Relaxed structures: NiF2

In NiF2, one F atom in 16 was replaced by O or Cl. All runs used one cell of 24 atoms, in which the atoms and the lattice relaxed.

NiF2 (P42/mnm), spin-polarized, relaxed in r2SCAN+rVV10:
{"group": "P4_2/mnm", "cell": {"a": 4.628, "c": 3.055}, "sites": [["F", "4f", 0.1973, 0.8027, 0.5], ["Ni", "2a", 0, 0, 0]]}

O substituting for F in NiF2 (P42/mnm), 1 in 16, spin-polarized, relaxed in r2SCAN (doubtful: the run may have ended in a false, metastable or unconverged electronic or spin state):
{"group": "Imm2", "cell": {"a": 6.579, "b": 12.164, "c": 6.509}, "sites": [["F", "2a", 0, 0, 0.7104], ["F", "2b", 0, 0.5, 0.3009], ["F", "2b", 0, 0.5, 0.6939], ["F", "4d", 0, 0.2459, 0.6916], ["F", "4d", 0, 0.2466, 0.3011], ["F", "8e", 0.1976, 0.3743, 0.9991], ["F", "8e", 0.1983, 0.125, 0.9999], ["Ni", "2a", 0, 0, 0.0269], ["Ni", "2b", 0, 0.5, 0.997], ["Ni", "4d", 0, 0.1192, 0.4951], ["Ni", "4d", 0, 0.2491, 0.9964], ["Ni", "4d", 0, 0.3737, 0.4974], ["O", "2a", 0, 0, 0.3117]]}

O substituting for F in NiF2 (P42/mnm), 1 in 16, spin-polarized, relaxed in PBEsol (doubtful: the run may have ended in a false, metastable or unconverged electronic or spin state):
{"group": "Imm2", "cell": {"a": 6.574, "b": 12.106, "c": 6.492}, "sites": [["F", "2a", 0, 0, 0.7089], ["F", "2b", 0, 0.5, 0.3034], ["F", "2b", 0, 0.5, 0.6973], ["F", "4d", 0, 0.2462, 0.6922], ["F", "4d", 0, 0.2492, 0.2997], ["F", "8e", 0.1969, 0.3744, 0], ["F", "8e", 0.1985, 0.1252, 0.0019], ["Ni", "2a", 0, 0, 0.0199], ["Ni", "2b", 0, 0.5, 0.0005], ["Ni", "4d", 0, 0.1173, 0.4884], ["Ni", "4d", 0, 0.2492, 0.9965], ["Ni", "4d", 0, 0.3735, 0.4998], ["O", "2a", 0, 0, 0.3093]]}

O substituting for F in NiF2 (P42/mnm), 1 in 16, spin-polarized, relaxed in r2SCAN+rVV10 (doubtful: the run may have ended in a false, metastable or unconverged electronic or spin state):
{"group": "Imm2", "cell": {"a": 6.548, "b": 12.141, "c": 6.48}, "sites": [["F", "2a", 0, 0, 0.2889], ["F", "2b", 0, 0.5, 0.3061], ["F", "2b", 0, 0.5, 0.6994], ["F", "4d", 0, 0.246, 0.3083], ["F", "4d", 0, 0.2466, 0.6991], ["F", "8e", 0.1978, 0.3743, 0.0007], ["F", "8e", 0.1985, 0.125, 0.0004], ["Ni", "2a", 0, 0, 0.9734], ["Ni", "2b", 0, 0.5, 0.0031], ["Ni", "4d", 0, 0.1193, 0.5046], ["Ni", "4d", 0, 0.2491, 0.0036], ["Ni", "4d", 0, 0.3737, 0.5027], ["O", "2a", 0, 0, 0.6882]]}

Cl substituting for F in NiF2 (P42/mnm), 1 in 16, spin-polarized, relaxed in r2SCAN:
{"group": "Imm2", "cell": {"a": 6.57, "b": 12.352, "c": 6.785}, "sites": [["Cl", "2a", 0, 0, 0.2929], ["F", "2a", 0, 0, 0.6896], ["F", "2b", 0, 0.5, 0.3031], ["F", "2b", 0, 0.5, 0.6992], ["F", "4d", 0, 0.2513, 0.3074], ["F", "4d", 0, 0.2581, 0.703], ["F", "8e", 0.1945, 0.3728, 0.0152], ["F", "8e", 0.1973, 0.1267, 0.9811], ["Ni", "2a", 0, 0, 0.9703], ["Ni", "2b", 0, 0.5, 0.0042], ["Ni", "4d", 0, 0.1342, 0.5145], ["Ni", "4d", 0, 0.2498, 0.0048], ["Ni", "4d", 0, 0.3771, 0.4981]]}

Cl substituting for F in NiF2 (P42/mnm), 1 in 16, spin-polarized, relaxed in PBEsol:
{"group": "Imm2", "cell": {"a": 6.551, "b": 12.256, "c": 6.74}, "sites": [["Cl", "2a", 0, 0, 0.7058], ["F", "2a", 0, 0, 0.3087], ["F", "2b", 0, 0.5, 0.301], ["F", "2b", 0, 0.5, 0.697], ["F", "4d", 0, 0.2517, 0.6936], ["F", "4d", 0, 0.2574, 0.2974], ["F", "8e", 0.1949, 0.373, 0.9869], ["F", "8e", 0.1974, 0.1264, 0.0161], ["Ni", "2a", 0, 0, 0.0256], ["Ni", "2b", 0, 0.5, 0.9963], ["Ni", "4d", 0, 0.133, 0.488], ["Ni", "4d", 0, 0.25, 0.9962], ["Ni", "4d", 0, 0.3769, 0.5015]]}

Cl substituting for F in NiF2 (P42/mnm), 1 in 16, spin-polarized, relaxed in r2SCAN+rVV10:
{"group": "Imm2", "cell": {"a": 6.539, "b": 12.322, "c": 6.753}, "sites": [["Cl", "2a", 0, 0, 0.2927], ["F", "2a", 0, 0, 0.6892], ["F", "2b", 0, 0.5, 0.3027], ["F", "2b", 0, 0.5, 0.6996], ["F", "4d", 0, 0.2512, 0.3071], ["F", "4d", 0, 0.2584, 0.7036], ["F", "8e", 0.1948, 0.3728, 0.0159], ["F", "8e", 0.1975, 0.1266, 0.9803], ["Ni", "2a", 0, 0, 0.9701], ["Ni", "2b", 0, 0.5, 0.004], ["Ni", "4d", 0, 0.1343, 0.5148], ["Ni", "4d", 0, 0.2498, 0.005], ["Ni", "4d", 0, 0.3772, 0.498]]}

Cl substituting for F in NiF2 (P42/mnm), 1 in 16, spin-polarized, relaxed in HSE06:
{"group": "Imm2", "cell": {"a": 6.618, "b": 12.44, "c": 6.837}, "sites": [["Cl", "2a", 0, 0, 0.2933], ["F", "2a", 0, 0, 0.6891], ["F", "2b", 0, 0.5, 0.3046], ["F", "2b", 0, 0.5, 0.6978], ["F", "4d", 0, 0.2515, 0.3088], ["F", "4d", 0, 0.2574, 0.7014], ["F", "8e", 0.1936, 0.3729, 0.0139], ["F", "8e", 0.1964, 0.1268, 0.9826], ["Ni", "2a", 0, 0, 0.9693], ["Ni", "2b", 0, 0.5, 0.0045], ["Ni", "4d", 0, 0.1344, 0.5142], ["Ni", "4d", 0, 0.2499, 0.0048], ["Ni", "4d", 0, 0.377, 0.4984]]}
